Relaxed structures: SbSBr

Biaxial strain was applied to SbSBr in the (100) plane. Positive strain is tensile. The atoms and the rest of the lattice relaxed, so that the only stress is the imposed one.

SbSBr (Pnma), -1.2% biaxial strain in the (100) plane, relaxed in PBE+D3(BJ) (Quantum ESPRESSO):
{"group": "Pnma", "cell": {"a": 8.271, "b": 3.885, "c": 9.618}, "sites": [["Br", "4c", 0.0147, 0.25, 0.3297], ["S", "4c", 0.163, 0.75, 0.0508], ["Sb", "4c", 0.1254, 0.25, 0.8651]]}

SbSBr (Pnma), +1.2% biaxial strain in the (100) plane, relaxed in PBE+D3(BJ) (Quantum ESPRESSO):
{"group": "Pnma", "cell": {"a": 8.108, "b": 3.98, "c": 9.852}, "sites": [["Br", "4c", 0.0136, 0.25, 0.3206], ["S", "4c", 0.1667, 0.75, 0.047], ["Sb", "4c", 0.1259, 0.25, 0.8688]]}

SbSBr (Pnma), +2.4% biaxial strain in the (100) plane, relaxed in PBE+D3(BJ) (Quantum ESPRESSO):
{"group": "Pnma", "cell": {"a": 8.025, "b": 4.027, "c": 9.968}, "sites": [["Br", "4c", 0.0131, 0.25, 0.3158], ["S", "4c", 0.1686, 0.75, 0.0451], ["Sb", "4c", 0.126, 0.25, 0.8706]]}

SbSBr (Pnma), +2.4% biaxial strain in the (100) plane, other dimensions held, relaxed in PBE+D3(BJ) (Quantum ESPRESSO):
{"group": "Pnma", "cell": {"a": 8.185, "b": 4.027, "c": 9.968}, "sites": [["Br", "4c", 0.015, 0.25, 0.3166], ["S", "4c", 0.1662, 0.75, 0.0441], ["Sb", "4c", 0.1214, 0.25, 0.8692]]}
